Relaxed structures: ZrP2O6F2

In a sheet of ZrP2O6F2, one F atom in 6 was replaced by H or Cl. All runs used one cell of 33 atoms, in which the atoms and the in-plane lattice relaxed.

A sheet of ZrP2O6F2, relaxed in HSE06:
33
Lattice="0 9.4326 0 -8.1689 -4.7163 0 0 0 19.343" pbc="T T F"
F -5.446 -3.144 6.538
F -2.723 1.572 6.538
F 0 6.288 6.538
P -5.446 -3.144 8.074
P -2.723 1.572 8.074
P 0 6.288 8.074
O -6.702 -3.869 8.49
O -5.446 -1.694 8.49
O -6.913 0.847 8.49
O -3.979 0.847 8.49
O -1.467 0.847 8.49
O -2.723 3.022 8.49
O -4.19 5.563 8.49
O -1.256 5.563 8.49
O 0 7.738 8.49
Zr -5.446 0 9.672
Zr 0 0 9.672
Zr -2.723 4.716 9.672
O -6.913 -0.847 10.853
O -3.979 -0.847 10.853
O -1.467 -0.847 10.853
O -5.446 1.694 10.853
O 0 1.694 10.853
O -6.702 3.869 10.853
O -4.19 3.869 10.853
O -1.256 3.869 10.853
O -2.723 6.411 10.853
P -2.723 -1.572 11.269
P -5.446 3.144 11.269
P 0 3.144 11.269
F -2.723 -1.572 12.805
F -5.446 3.144 12.805
F 0 3.144 12.805

A sheet of ZrP2O6F2, relaxed in PBEsol:
33
Lattice="0 9.4521 0 -8.1857 -4.726 0 0 0 19.343" pbc="T T F"
F -5.457 -3.151 6.523
F -2.729 1.575 6.523
F 0 6.301 6.523
P -5.457 -3.151 8.072
P -2.729 1.575 8.072
P 0 6.301 8.072
O -6.722 -3.881 8.488
O -5.457 -1.69 8.488
O -6.921 0.845 8.488
O -3.993 0.845 8.488
O -1.464 0.845 8.488
O -2.729 3.036 8.488
O -4.192 5.571 8.488
O -1.265 5.571 8.488
O 0 7.762 8.488
Zr -5.457 0 9.672
Zr 0 0 9.672
Zr -2.729 4.726 9.672
O -6.921 -0.845 10.855
O -3.993 -0.845 10.855
O -1.464 -0.845 10.855
O -5.457 1.69 10.855
O 0 1.69 10.855
O -6.722 3.881 10.855
O -4.192 3.881 10.855
O -1.265 3.881 10.855
O -2.729 6.416 10.855
P -2.729 -1.575 11.271
P -5.457 3.151 11.271
P 0 3.151 11.271
F -2.729 -1.575 12.82
F -5.457 3.151 12.82
F 0 3.151 12.82

A sheet of ZrP2O6F2, relaxed in r2SCAN:
33
Lattice="0 9.452 0 -8.1856 -4.726 0 0 0 19.343" pbc="T T F"
F -5.457 -3.151 6.531
F -2.729 1.575 6.531
F 0 6.301 6.531
P -5.457 -3.151 8.071
P -2.729 1.575 8.071
P 0 6.301 8.071
O -6.715 -3.877 8.486
O -5.457 -1.698 8.486
O -6.927 0.849 8.486
O -3.987 0.849 8.486
O -1.47 0.849 8.486
O -2.729 3.028 8.486
O -4.199 5.575 8.486
O -1.258 5.575 8.486
O 0 7.754 8.486
Zr -5.457 0 9.672
Zr 0 0 9.672
Zr -2.729 4.726 9.672
O -6.927 -0.849 10.857
O -3.987 -0.849 10.857
O -1.47 -0.849 10.857
O -5.457 1.698 10.857
O 0 1.698 10.857
O -6.715 3.877 10.857
O -4.199 3.877 10.857
O -1.258 3.877 10.857
O -2.729 6.424 10.857
P -2.729 -1.575 11.272
P -5.457 3.151 11.272
P 0 3.151 11.272
F -2.729 -1.575 12.812
F -5.457 3.151 12.812
F 0 3.151 12.812

A sheet of ZrP2O6F2, relaxed in HISS:
33
Lattice="0 9.4093 0 -8.1487 -4.7047 0 0 0 19.343" pbc="T T F"
F -5.432 -3.136 6.551
F -2.716 1.568 6.551
F 0 6.273 6.551
P -5.432 -3.136 8.08
P -2.716 1.568 8.08
P 0 6.273 8.08
O -6.681 -3.857 8.496
O -5.432 -1.695 8.496
O -6.9 0.847 8.496
O -3.965 0.847 8.496
O -1.468 0.847 8.496
O -2.716 3.01 8.496
O -4.184 5.552 8.496
O -1.248 5.552 8.496
O 0 7.714 8.496
Zr -5.432 0 9.672
Zr 0 0 9.672
Zr -2.716 4.705 9.672
O -6.9 -0.847 10.847
O -3.965 -0.847 10.847
O -1.468 -0.847 10.847
O -5.432 1.695 10.847
O 0 1.695 10.847
O -6.681 3.857 10.847
O -4.184 3.857 10.847
O -1.248 3.857 10.847
O -2.716 6.4 10.847
P -2.716 -1.568 11.263
P -5.432 3.136 11.263
P 0 3.136 11.263
F -2.716 -1.568 12.792
F -5.432 3.136 12.792
F 0 3.136 12.792

H substituting for F in a sheet of ZrP2O6F2, 1 in 6, relaxed in HSE06:
33
Lattice="0 9.4322 0 -8.1686 -4.7161 0 0 0 19.343" pbc="T T F"
F -2.728 1.569 6.539
F -5.441 6.285 6.539
F 0 6.294 6.539
P -2.726 1.57 8.075
P -5.442 6.286 8.075
P 0 6.292 8.075
O -5.443 -1.696 8.489
O -6.913 0.85 8.489
O -3.981 0.846 8.494
O -1.47 0.846 8.489
O -2.725 3.021 8.489
O -6.699 5.562 8.489
O -4.188 5.562 8.494
O -1.256 5.566 8.489
O 0 7.741 8.494
Zr -5.454 -0.005 9.672
Zr 0 0.009 9.672
Zr -2.715 4.712 9.672
O -6.911 -0.846 10.858
O -3.98 -0.848 10.859
O -1.467 -0.845 10.859
O -5.447 1.693 10.859
O 0 1.692 10.858
O -6.702 3.871 10.859
O -4.188 3.868 10.859
O -1.258 3.87 10.858
O -2.721 6.409 10.859
P -2.723 -1.572 11.268
P -5.446 3.144 11.268
P 0 3.144 11.305
H 0 3.144 12.699
F -2.723 -1.572 12.809
F -5.446 3.144 12.809

H substituting for F in a sheet of ZrP2O6F2, 1 in 6, relaxed in PBEsol:
33
Lattice="0 9.452 0 -8.1857 -4.726 0 0 0 19.343" pbc="T T F"
F -2.73 1.574 6.524
F -5.456 6.3 6.524
F 0 6.303 6.524
P -2.732 1.573 8.073
P -5.454 6.299 8.073
P 0 6.305 8.073
O -5.455 -1.692 8.489
O -6.921 0.848 8.489
O -3.996 0.844 8.49
O -1.466 0.844 8.489
O -2.731 3.034 8.489
O -6.72 5.57 8.489
O -4.19 5.57 8.49
O -1.265 5.574 8.489
O 0 7.765 8.49
Zr -5.464 -0.004 9.673
Zr 0 0.008 9.673
Zr -2.722 4.722 9.673
O -6.919 -0.844 10.859
O -3.994 -0.844 10.86
O -1.463 -0.845 10.86
O -5.457 1.689 10.86
O 0 1.688 10.859
O -6.723 3.881 10.86
O -4.191 3.882 10.86
O -1.267 3.882 10.859
O -2.729 6.415 10.86
P -2.729 -1.575 11.27
P -5.457 3.151 11.27
P 0 3.151 11.308
H 0 3.151 12.716
F -2.729 -1.575 12.823
F -5.457 3.151 12.823

H substituting for F in a sheet of ZrP2O6F2, 1 in 6, relaxed in r2SCAN:
33
Lattice="0 9.4516 0 -8.1853 -4.7258 0 0 0 19.343" pbc="T T F"
F -2.732 1.573 6.533
F -5.453 6.299 6.533
F 0 6.305 6.533
P -2.732 1.573 8.072
P -5.453 6.299 8.072
P 0 6.305 8.072
O -5.455 -1.699 8.486
O -3.989 0.848 8.489
O -1.473 0.848 8.486
O -6.927 0.852 8.486
O -2.731 3.027 8.486
O -6.713 5.573 8.486
O -4.196 5.573 8.489
O -1.258 5.577 8.486
O 0 7.757 8.489
Zr -5.464 -0.004 9.673
Zr 0 0.009 9.673
Zr -2.721 4.721 9.673
O -6.925 -0.848 10.861
O -3.988 -0.849 10.863
O -1.47 -0.848 10.863
O -5.458 1.697 10.863
O 0 1.696 10.861
O -6.715 3.878 10.863
O -4.197 3.877 10.863
O -1.26 3.878 10.861
O -2.727 6.423 10.863
P -2.728 -1.575 11.271
P -5.457 3.151 11.271
P 0 3.151 11.309
H 0 3.151 12.702
F -2.728 -1.575 12.815
F -5.457 3.151 12.815

H substituting for F in a sheet of ZrP2O6F2, 1 in 6, relaxed in HISS:
33
Lattice="0 9.4084 0 -8.1479 -4.7042 0 0 0 19.343" pbc="T T F"
F -2.722 1.565 6.552
F -5.426 6.269 6.552
F 0 6.279 6.552
P -2.72 1.566 8.081
P -5.428 6.27 8.081
P 0 6.277 8.081
O -5.429 -1.696 8.495
O -3.967 0.846 8.501
O -1.47 0.846 8.495
O -6.9 0.85 8.495
O -2.718 3.008 8.495
O -6.678 5.55 8.495
O -4.181 5.55 8.501
O -1.248 5.554 8.495
O 0 7.717 8.501
Zr -5.44 -0.005 9.673
Zr 0 0.01 9.673
Zr -2.708 4.699 9.673
O -6.897 -0.846 10.851
O -3.966 -0.848 10.853
O -1.468 -0.845 10.853
O -5.434 1.694 10.853
O 0 1.692 10.851
O -6.68 3.859 10.853
O -4.182 3.856 10.853
O -1.251 3.858 10.851
O -2.714 6.398 10.853
P -2.716 -1.568 11.262
P -5.432 3.136 11.262
P 0 3.136 11.3
H 0 3.136 12.684
F -2.716 -1.568 12.795
F -5.432 3.136 12.795

Cl substituting for F in a sheet of ZrP2O6F2, 1 in 6, relaxed in HSE06:
33
Lattice="0 9.4313 0 -8.1678 -4.7157 0 0 0 19.343" pbc="T T F"
F -2.724 1.571 6.523
F -5.444 6.287 6.523
F 0 6.289 6.523
P -2.724 1.571 8.059
P -5.444 6.287 8.059
P 0 6.289 8.059
O -5.444 -1.694 8.474
O -6.912 0.848 8.474
O -3.979 0.846 8.475
O -1.468 0.846 8.474
O -2.724 3.021 8.474
O -6.7 5.562 8.474
O -4.189 5.562 8.475
O -1.256 5.564 8.474
O 0 7.738 8.475
Zr -5.446 -0.001 9.656
Zr 0 0.001 9.656
Zr -2.721 4.715 9.656
O -6.914 -0.848 10.836
O -3.979 -0.847 10.84
O -1.467 -0.846 10.84
O -5.446 1.694 10.84
O 0 1.696 10.836
O -6.701 3.869 10.84
O -4.189 3.868 10.84
O -1.253 3.867 10.836
O -2.722 6.409 10.84
P -2.723 -1.572 11.254
P -5.445 3.144 11.254
P 0 3.144 11.274
F -2.723 -1.572 12.791
F -5.445 3.144 12.791
Cl 0 3.144 13.266

Cl substituting for F in a sheet of ZrP2O6F2, 1 in 6, relaxed in PBEsol:
33
Lattice="0 9.4507 0 -8.1846 -4.7254 0 0 0 19.343" pbc="T T F"
F -5.457 -3.15 6.508
F -2.727 1.576 6.508
F 0 6.3 6.508
P -2.729 1.575 8.057
P -5.455 6.3 8.057
P 0 6.301 8.057
O -5.455 -1.69 8.474
O -6.92 0.847 8.474
O -3.994 0.844 8.472
O -1.465 0.844 8.474
O -2.73 3.035 8.474
O -6.72 5.569 8.474
O -4.19 5.569 8.472
O -1.265 5.572 8.474
O 0 7.762 8.472
Zr -5.457 0 9.657
Zr 0 0.001 9.657
Zr -2.727 4.725 9.657
O -6.922 -0.846 10.836
O -3.993 -0.844 10.842
O -1.463 -0.845 10.842
O -5.456 1.689 10.842
O 0 1.692 10.836
O -6.722 3.88 10.842
O -4.192 3.881 10.842
O -1.263 3.879 10.836
O -2.729 6.415 10.842
P -2.728 -1.575 11.257
P -5.456 3.15 11.257
P 0 3.15 11.277
F -2.728 -1.575 12.807
F -5.456 3.15 12.807
Cl 0 3.15 13.276

Cl substituting for F in a sheet of ZrP2O6F2, 1 in 6, relaxed in r2SCAN:
33
Lattice="0 9.4506 0 -8.1845 -4.7253 0 0 0 19.343" pbc="T T F"
F -5.456 -3.151 6.516
F -2.729 1.575 6.516
F 0 6.301 6.516
P -5.456 -3.151 8.056
P -2.729 1.575 8.056
P 0 6.301 8.056
O -5.455 -1.698 8.471
O -3.987 0.848 8.47
O -1.471 0.848 8.471
O -6.926 0.85 8.471
O -2.729 3.027 8.471
O -6.713 5.573 8.471
O -4.197 5.574 8.47
O -1.258 5.575 8.471
O 0 7.754 8.47
Zr -5.457 0 9.656
Zr 0 0.001 9.656
Zr -2.728 4.725 9.656
O -6.929 -0.85 10.838
O -3.987 -0.849 10.844
O -1.47 -0.848 10.844
O -5.457 1.697 10.844
O 0 1.7 10.838
O -6.714 3.877 10.844
O -4.198 3.876 10.844
O -1.256 3.875 10.838
O -2.728 6.423 10.844
P -2.728 -1.575 11.258
P -5.456 3.15 11.258
P 0 3.15 11.276
F -2.728 -1.575 12.798
F -5.456 3.15 12.798
Cl 0 3.15 13.274

Cl substituting for F in a sheet of ZrP2O6F2, 1 in 6, relaxed in HISS:
33
Lattice="0 9.4077 0 -8.1473 -4.7039 0 0 0 19.343" pbc="T T F"
F -2.718 1.567 6.536
F -5.43 6.271 6.536
F 0 6.274 6.536
P -2.717 1.567 8.065
P -5.43 6.271 8.065
P 0 6.273 8.065
O -5.43 -1.695 8.48
O -6.899 0.848 8.48
O -3.965 0.847 8.482
O -1.468 0.846 8.48
O -2.717 3.009 8.48
O -6.679 5.55 8.48
O -4.182 5.551 8.482
O -1.249 5.552 8.48
O 0 7.714 8.482
Zr -5.433 -0.001 9.657
Zr 0 0.002 9.657
Zr -2.714 4.703 9.657
O -6.901 -0.848 10.83
O -3.965 -0.848 10.834
O -1.468 -0.846 10.834
O -5.433 1.694 10.834
O 0 1.697 10.83
O -6.68 3.858 10.834
O -4.182 3.856 10.834
O -1.246 3.855 10.83
O -2.715 6.398 10.834
P -2.716 -1.568 11.248
P -5.432 3.136 11.248
P 0 3.136 11.268
F -2.716 -1.568 12.778
F -5.432 3.136 12.778
Cl 0 3.136 13.248
